Relaxed structures: Sc3CoRh2Pt6

Biaxial strain was applied to Sc3CoRh2Pt6 in the (001) plane. Positive strain is tensile. Indices refer to the conventional cell of the ordered crystal (C2/m). On the tetragonal axes of the simpler crystal in which Co and Rh aren't told apart, (001) is of the type {111}. The atoms and the rest of the lattice relaxed, so that the only stress is the imposed one.

Sc3CoRh2Pt6 (C2/m), spin-polarized, relaxed in r2SCAN:
{"group": "C2/m", "cell": {"a": 9.664, "b": 5.577, "c": 6.826, "beta": 90.06}, "sites": [["Co", "2d", 0, 0.5, 0.5], ["Pt", "4f", 0.25, 0.25, 0.5], ["Pt", "8j", 0.0795, 0.2516, 0.171], ["Rh", "4i", 0.1684, 0, 0.8298], ["Sc", "2c", 0, 0, 0.5], ["Sc", "4i", 0.1716, 0.5, 0.8394]]}

Sc3CoRh2Pt6 (C2/m), spin-polarized, relaxed in HSE06:
{"group": "C2/m", "cell": {"a": 9.655, "b": 5.583, "c": 6.828, "beta": 90.02}, "sites": [["Co", "2b", 0, 0.5, 0], ["Pt", "4e", 0.25, 0.25, 0], ["Pt", "8j", 0.0789, 0.2511, 0.3291], ["Rh", "4i", 0.1689, 0, 0.6714], ["Sc", "2a", 0, 0, 0], ["Sc", "4i", 0.1736, 0.5, 0.6569]]}

Sc3CoRh2Pt6 (C2/m), -1.2% biaxial strain in the (001) plane, spin-polarized, relaxed in r2SCAN:
{"group": "C2/m", "cell": {"a": 9.548, "b": 5.51, "c": 6.878, "beta": 90.16}, "sites": [["Co", "2d", 0, 0.5, 0.5], ["Pt", "4f", 0.25, 0.25, 0.5], ["Pt", "8j", 0.0799, 0.2512, 0.1707], ["Rh", "4i", 0.1684, 0, 0.8298], ["Sc", "2c", 0, 0, 0.5], ["Sc", "4i", 0.1709, 0.5, 0.8389]]}

Sc3CoRh2Pt6 (C2/m), -1.2% biaxial strain in the (001) plane, spin-polarized, relaxed in PBEsol:
{"group": "C2/m", "cell": {"a": 9.485, "b": 5.446, "c": 6.812, "beta": 90.39}, "sites": [["Co", "2d", 0, 0.5, 0.5], ["Pt", "4f", 0.25, 0.25, 0.5], ["Pt", "8j", 0.081, 0.2514, 0.1704], ["Rh", "4i", 0.1677, 0, 0.8323], ["Sc", "2c", 0, 0, 0.5], ["Sc", "4i", 0.1684, 0.5, 0.8346]]}

Sc3CoRh2Pt6 (C2/m), -1.2% biaxial strain in the (001) plane, spin-polarized, relaxed in HSE06:
{"group": "C2/m", "cell": {"a": 9.539, "b": 5.517, "c": 6.878, "beta": 90.07}, "sites": [["Co", "2d", 0, 0.5, 0.5], ["Pt", "4f", 0.25, 0.25, 0.5], ["Pt", "8j", 0.0792, 0.2508, 0.1708], ["Rh", "4i", 0.1689, 0, 0.8283], ["Sc", "2c", 0, 0, 0.5], ["Sc", "4i", 0.1729, 0.5, 0.8427]]}

Sc3CoRh2Pt6 (C2/m), -2.4% biaxial strain in the (001) plane, spin-polarized, relaxed in r2SCAN:
{"group": "C2/m", "cell": {"a": 9.432, "b": 5.443, "c": 6.932, "beta": 90.26}, "sites": [["Co", "2d", 0, 0.5, 0.5], ["Pt", "4f", 0.25, 0.25, 0.5], ["Pt", "8j", 0.0803, 0.2509, 0.1704], ["Rh", "4i", 0.1684, 0, 0.8298], ["Sc", "2c", 0, 0, 0.5], ["Sc", "4i", 0.1703, 0.5, 0.8384]]}

Sc3CoRh2Pt6 (C2/m), -2.4% biaxial strain in the (001) plane, spin-polarized, relaxed in PBEsol:
{"group": "C2/m", "cell": {"a": 9.37, "b": 5.38, "c": 6.861, "beta": 90.41}, "sites": [["Co", "2d", 0, 0.5, 0.5], ["Pt", "4f", 0.25, 0.25, 0.5], ["Pt", "8j", 0.0813, 0.2512, 0.1704], ["Rh", "4i", 0.1677, 0, 0.8324], ["Sc", "2c", 0, 0, 0.5], ["Sc", "4i", 0.1681, 0.5, 0.8343]]}

Sc3CoRh2Pt6 (C2/m), -2.4% biaxial strain in the (001) plane, spin-polarized, relaxed in HSE06:
{"group": "C2/m", "cell": {"a": 9.423, "b": 5.45, "c": 6.927, "beta": 90.16}, "sites": [["Co", "2a", 0, 0, 0], ["Pt", "4e", 0.25, 0.25, 0], ["Pt", "8j", 0.0795, 0.2494, 0.6707], ["Rh", "4i", 0.1689, 0.5, 0.3281], ["Sc", "2b", 0, 0.5, 0], ["Sc", "4i", 0.1722, 0, 0.3425]]}

Sc3CoRh2Pt6 (C2/m), -3.6% biaxial strain in the (001) plane, spin-polarized, relaxed in r2SCAN:
{"group": "C2/m", "cell": {"a": 9.316, "b": 5.376, "c": 6.986, "beta": 90.35}, "sites": [["Co", "2d", 0, 0.5, 0.5], ["Pt", "4f", 0.25, 0.25, 0.5], ["Pt", "8j", 0.0807, 0.2507, 0.1702], ["Rh", "4i", 0.1682, 0, 0.8298], ["Sc", "2c", 0, 0, 0.5], ["Sc", "4i", 0.1696, 0.5, 0.8379]]}

Sc3CoRh2Pt6 (C2/m), -3.6% biaxial strain in the (001) plane, spin-polarized, relaxed in PBEsol:
{"group": "C2/m", "cell": {"a": 9.255, "b": 5.314, "c": 6.91, "beta": 90.42}, "sites": [["Co", "2d", 0, 0.5, 0.5], ["Pt", "4f", 0.25, 0.25, 0.5], ["Pt", "8j", 0.0816, 0.251, 0.1704], ["Rh", "4i", 0.1676, 0, 0.8328], ["Sc", "2c", 0, 0, 0.5], ["Sc", "4i", 0.1677, 0.5, 0.834]]}

Sc3CoRh2Pt6 (C2/m), -3.6% biaxial strain in the (001) plane, spin-polarized, relaxed in HSE06:
{"group": "C2/m", "cell": {"a": 9.308, "b": 5.383, "c": 6.977, "beta": 90.25}, "sites": [["Co", "2d", 0, 0.5, 0.5], ["Pt", "4f", 0.25, 0.25, 0.5], ["Pt", "8j", 0.0797, 0.2504, 0.1706], ["Rh", "4i", 0.1689, 0, 0.8278], ["Sc", "2c", 0, 0, 0.5], ["Sc", "4i", 0.1717, 0.5, 0.8424]]}

Sc3CoRh2Pt6 (C2/m), -3.6% biaxial strain in the (001) plane, other dimensions held, spin-polarized, relaxed in r2SCAN:
{"group": "C2/m", "cell": {"a": 9.316, "b": 5.376, "c": 6.825, "beta": 90.04}, "sites": [["Co", "2d", 0, 0.5, 0.5], ["Pt", "4f", 0.25, 0.25, 0.5], ["Pt", "8j", 0.0805, 0.2511, 0.1704], ["Rh", "4i", 0.1682, 0, 0.8309], ["Sc", "2c", 0, 0, 0.5], ["Sc", "4i", 0.1697, 0.5, 0.8371]]}

Sc3CoRh2Pt6 (C2/m), -3.6% biaxial strain in the (001) plane, other dimensions held, spin-polarized, relaxed in PBEsol:
{"group": "C2/m", "cell": {"a": 9.255, "b": 5.314, "c": 6.763, "beta": 90.34}, "sites": [["Co", "2d", 0, 0.5, 0.5], ["Pt", "4f", 0.25, 0.25, 0.5], ["Pt", "8j", 0.0815, 0.2513, 0.1705], ["Rh", "4i", 0.1676, 0, 0.8337], ["Sc", "2c", 0, 0, 0.5], ["Sc", "4i", 0.1674, 0.5, 0.8329]]}

Sc3CoRh2Pt6 (C2/m), -3.6% biaxial strain in the (001) plane, other dimensions held, spin-polarized, relaxed in HSE06:
{"group": "C2/m", "cell": {"a": 9.308, "b": 5.383, "c": 6.828, "beta": 90.03}, "sites": [["Co", "2c", 0, 0, 0.5], ["Pt", "4f", 0.25, 0.25, 0.5], ["Pt", "8j", 0.0798, 0.2492, 0.8294], ["Rh", "4i", 0.1687, 0.5, 0.1708], ["Sc", "2d", 0, 0.5, 0.5], ["Sc", "4i", 0.1715, 0, 0.159]]}
